Relaxed structures: TaRuSi

One point defect at a time was put into TaRuSi: Si vacancy; Ta vacancy; Ru-on-Ta antisite. The perfect cell has 24 atoms. Its lattice was held, and the atoms relaxed.

TaRuSi (Pnma), relaxed in r2SCAN+SOC:
{"group": "Pnma", "cell": {"a": 6.29, "b": 3.843, "c": 7.24}, "sites": [["Ru", "4c", 0.1529, 0.25, 0.5628], ["Si", "4c", 0.2257, 0.75, 0.3781], ["Ta", "4c", 0.0203, 0.25, 0.1823]]}

A neutral Si vacancy in TaRuSi (Pnma), 24-atom cell, relaxed in r2SCAN:
23
Lattice="-6.2983 3.8393 0 6.2983 3.8393 0 0 3.8393 -7.2429" pbc="T T T"
Ru 4.146 8.638 -6.807
Ru -2.2 8.638 -6.74
Si 1.791 8.638 -6.369
Si 1.683 4.799 -6.333
Ta -0.202 6.958 -5.849
Ta -0.202 10.319 -5.849
Ta 3.08 6.673 -4.932
Ta -3.218 6.765 -4.932
Si -1.358 4.799 -4.526
Ru 1.008 4.799 -4.051
Ru 0.948 8.638 -4.101
Ru -1.019 2.756 -3.215
Ru -1.019 6.842 -3.215
Si 1.43 2.871 -2.735
Si 1.43 6.728 -2.735
Ta -3.024 4.799 -2.332
Ta 3.366 4.799 -2.339
Ta 0.123 4.799 -1.355
Ta 0.116 0.96 -1.328
Si -1.741 2.901 -0.877
Si -1.741 6.697 -0.877
Ru -4.135 2.883 -0.453
Ru 2.163 2.875 -0.453

A neutral Si vacancy in TaRuSi (Pnma), 24-atom cell, relaxed in PBEsol:
23
Lattice="-6.2587 3.8338 0 6.2587 3.8338 0 0 3.8338 -7.2233" pbc="T T T"
Ru 4.126 8.626 -6.794
Ru -2.195 8.626 -6.715
Si 1.645 4.792 -6.314
Si 1.782 8.626 -6.336
Ta -0.197 6.943 -5.845
Ta -0.197 10.309 -5.845
Ta 3.062 6.649 -4.915
Ta -3.197 6.77 -4.915
Si -1.361 4.792 -4.519
Ru 0.931 8.626 -4.08
Ru 0.992 4.792 -4.032
Ru -1.011 2.749 -3.217
Ru -1.011 6.835 -3.217
Si 1.425 2.868 -2.725
Si 1.425 6.717 -2.725
Ta -3.006 4.792 -2.326
Ta 3.349 4.792 -2.345
Ta 0.117 0.958 -1.319
Ta 0.13 4.792 -1.336
Si -1.72 2.9 -0.882
Si -1.72 6.685 -0.882
Ru -4.104 2.878 -0.449
Ru 2.154 2.873 -0.449

A neutral Ta vacancy in TaRuSi (Pnma), 24-atom cell, relaxed in r2SCAN:
23
Lattice="-6.2983 3.8393 0 6.2983 3.8393 0 0 3.8393 -7.2429" pbc="T T T"
Ru -2.152 8.638 -6.773
Ru 4.187 8.638 -6.832
Si 1.698 4.799 -6.37
Si 1.813 8.638 -6.364
Ta -0.156 6.872 -5.919
Ta -0.156 10.404 -5.919
Ta -3.282 6.743 -4.899
Ta 3.016 6.694 -4.899
Si -1.383 4.799 -4.594
Si -1.508 8.638 -4.31
Ru 0.993 4.799 -4.106
Ru 0.948 8.638 -4.078
Ru -0.917 2.933 -3.168
Ru -0.917 6.666 -3.168
Si 1.493 2.946 -2.7
Si 1.493 6.652 -2.7
Ta -3.002 4.799 -2.35
Ta 0.075 0.96 -1.415
Ta 0.117 4.799 -1.296
Si -1.813 2.848 -0.957
Si -1.813 6.751 -0.957
Ru 2.14 2.844 -0.416
Ru -4.158 2.915 -0.416

A neutral Ta vacancy in TaRuSi (Pnma), 24-atom cell, relaxed in PBEsol:
23
Lattice="-6.2587 3.8338 0 6.2587 3.8338 0 0 3.8338 -7.2233" pbc="T T T"
Ru -2.147 8.626 -6.761
Ru 4.154 8.626 -6.815
Si 1.671 4.792 -6.344
Si 1.789 8.626 -6.341
Ta -0.164 6.868 -5.913
Ta -0.164 10.384 -5.913
Ta -3.262 6.728 -4.891
Ta 2.996 6.69 -4.891
Si -1.373 4.792 -4.587
Si -1.512 8.626 -4.297
Ru 0.987 4.792 -4.086
Ru 0.944 8.626 -4.054
Ru -0.908 2.929 -3.167
Ru -0.908 6.656 -3.167
Si 1.499 2.946 -2.688
Si 1.499 6.638 -2.688
Ta -2.976 4.792 -2.347
Ta 0.087 0.958 -1.404
Ta 0.115 4.792 -1.284
Si -1.796 2.84 -0.962
Si -1.796 6.744 -0.962
Ru 2.129 2.839 -0.409
Ru -4.13 2.912 -0.409

A neutral Ru-on-Ta antisite in TaRuSi (Pnma), 24-atom cell, relaxed in r2SCAN:
24
Lattice="-6.2983 3.8393 0 6.2983 3.8393 0 0 3.8393 -7.2429" pbc="T T T"
Ru 4.091 8.638 -6.847
Ru -2.182 8.638 -6.714
Si 1.676 4.799 -6.453
Si 1.755 8.638 -6.275
Ta -0.135 6.762 -5.939
Ta -0.135 10.515 -5.939
Ta 3.011 6.625 -4.94
Ta -3.287 6.812 -4.94
Si -1.442 4.799 -4.56
Si -1.41 8.638 -4.366
Ru 0.943 4.799 -4.147
Ru 1.019 8.638 -3.981
Ru -0.956 2.917 -3.172
Ru -0.956 6.682 -3.172
Si 1.447 2.963 -2.721
Si 1.447 6.636 -2.721
Ru 3.298 4.799 -2.408
Ta -3.029 4.799 -2.259
Ta 0.06 0.96 -1.354
Ta 0.198 4.799 -1.263
Si -1.749 2.883 -0.916
Si -1.749 6.715 -0.916
Ru -4.108 2.844 -0.454
Ru 2.191 2.915 -0.454

A neutral Ru-on-Ta antisite in TaRuSi (Pnma), 24-atom cell, relaxed in PBEsol:
24
Lattice="-6.2587 3.8338 0 6.2587 3.8338 0 0 3.8338 -7.2233" pbc="T T T"
Ru 4.066 8.626 -6.836
Ru -2.165 8.626 -6.712
Si 1.666 4.792 -6.426
Si 1.734 8.626 -6.257
Ta -0.14 6.749 -5.92
Ta -0.14 10.503 -5.92
Ta 2.989 6.63 -4.922
Ta -3.269 6.788 -4.922
Si -1.44 4.792 -4.548
Si -1.417 8.626 -4.364
Ru 0.94 4.792 -4.127
Ru 1.001 8.626 -3.973
Ru -0.945 2.911 -3.166
Ru -0.945 6.674 -3.166
Si 1.453 2.953 -2.711
Si 1.453 6.631 -2.711
Ru 3.28 4.792 -2.381
Ta -3.002 4.792 -2.27
Ta 0.064 0.958 -1.353
Ta 0.197 4.792 -1.267
Si -1.735 2.881 -0.918
Si -1.735 6.703 -0.918
Ru -4.084 2.838 -0.445
Ru 2.174 2.912 -0.445

A neutral Ru-on-Ta antisite in TaRuSi (Pnma), 24-atom cell, relaxed in r2SCAN+SOC:
24
Lattice="-6.2899 3.8435 0 6.2899 3.8435 0 0 3.8435 -7.2403" pbc="T T T"
Ru 4.084 8.648 -6.837
Ru -2.172 8.648 -6.719
Si 1.68 4.804 -6.449
Si 1.747 8.648 -6.275
Ta -0.136 6.757 -5.938
Ta -0.136 10.538 -5.938
Ta 3.008 6.637 -4.935
Ta -3.282 6.815 -4.935
Si -1.443 4.804 -4.55
Si -1.408 8.648 -4.373
Ru 0.943 4.804 -4.144
Ru 1.018 8.648 -3.984
Ru -0.954 2.917 -3.172
Ru -0.954 6.692 -3.172
Si 1.447 2.963 -2.721
Si 1.447 6.645 -2.721
Ru 3.296 4.804 -2.405
Ta -3.026 4.804 -2.256
Ta 0.063 0.961 -1.351
Ta 0.192 4.804 -1.27
Si -1.747 2.882 -0.917
Si -1.747 6.727 -0.917
Ru -4.105 2.847 -0.453
Ru 2.185 2.918 -0.453
